Trigonal YZn3CoO6 from first principles

The starting structure is that of Zn3InGaO6 (R3m), with Ga replaced by Co, and In replaced by Y.

VASP relaxed the atoms and the lattice in PBE+U, with PBE PAW potentials (O, Co, Zn, Y_sv), a 520 eV cutoff, Gaussian smearing of 0.05 eV, U = 3.32 eV on Co d and 7×4×7 k-points along the computed cell's own vectors. r2SCAN was run once at that geometry, with no U, from the same starting spins. The spins are collinear and spin–orbit coupling is left out, so no moment has an orbital part. An atom's moment is the part within a sphere round it, so the atoms' moments needn't add up to the cell's. In a test, such moments on V to Ni lay typically 0.2 to 0.4 μB from measured ordered moments. In a test, a search of spin orders like the one below ended with antiparallel spins for three in four known antiferromagnets, and with parallel ones for seven in eight ferromagnets.

Computing times, on virtual CPUs of a shared Intel Xeon server
Method | k-points | Work | Runs | Total CPU time
PBE+U (VASP) | 7×4×7 | 1 cell of 22 atoms, relaxed | 22 | 68 h
r2SCAN (VASP) | 7×4×7 | 1 cell of 22 atoms, fixed geometry | 1 | 14 h
A total includes any relaxation, mostly from another method's geometry, and further runs for band edges, spin states, other properties or references, whose cells and meshes can differ.

The PBE+U formation energy is against the pure elements, each relaxed by the same method but with no U on Co. It includes the fitted corrections of Wang et al. (2021) that the Materials Project uses: −0.687 eV for each O and −1.638 eV for each Co. In a test on known compounds, such values lay typically 0.05 eV per atom from measured enthalpies, and over 0.18 in one case of ten. It doesn't show whether the crystal is stable against other compounds.

The crystal is trigonal (R3m). Its 22-atom cell in POSCAR format:
YZn3CoO6
1.0
-3.4206 0 0
0 -5.9247 0
1.7103 0.9875 13.5634
O Co Zn Y
12 2 6 2
Direct
0.1316 0.0439 0.2633
0.3641 0.4547 0.7282
0.2237 0.4079 0.4473
0.2921 0.0974 0.5842
0.4563 0.1521 0.9126
0.038 0.346 0.0761
0.6316 0.5439 0.2633
0.8641 0.9547 0.7282
0.7237 0.9079 0.4473
0.7921 0.5974 0.5842
0.9563 0.6521 0.9126
0.538 0.846 0.0761
0.2949 0.4316 0.5897
0.7949 0.9316 0.5897
0.1116 0.3705 0.2232
0.3838 0.1279 0.7676
0.206 0.0687 0.4121
0.6116 0.8705 0.2232
0.8838 0.6279 0.7676
0.706 0.5687 0.4121
0.4979 0.4993 0.9958
0.9979 0.9993 0.9958

Spin moments in μB, in the same order of atoms:
PBE+U: 0.00 −0.03 −0.07 −0.01 0.00 0.00 0.00 0.03 0.07 0.01 0.00 0.00 1.98 −1.98 0.00 0.00 0.00 0.00 0.00 0.00 0.00 0.00
r2SCAN: 0.00 −0.02 −0.06 −0.03 0.00 0.00 0.00 0.02 0.06 0.03 0.00 0.00 1.88 −1.88 0.00 0.00 0.00 0.00 0.00 0.00 0.00 0.00

Property | Method and value
Net spin moment of the 22-atom cell | PBE+U gives 0.00 μB, r2SCAN gives 0.00 μB
Formation energy | PBE+U gives −2.137 eV/atom
Volume | PBE+U gives 12.49 Å³ per atom

In PBE+U the state given has antiparallel spins that cancel, and a gap at the computed k-points. Its spins started with sizes of 4 μB on Co. The cell was doubled to hold this order. The crystal was first relaxed from a start with parallel spins, and two other patterns of signs were then tried at that geometry. The lower lay 16 meV per atom of Co below the first state, so it was relaxed in its turn and is the one given. The first had parallel spins, with a net moment of 4.00 μB for this cell. An order that wasn't tried may lie lower. The relaxation kept the symmetry of the atoms and their starting spins. Any distortions of under 0.02 Å were then averaged out.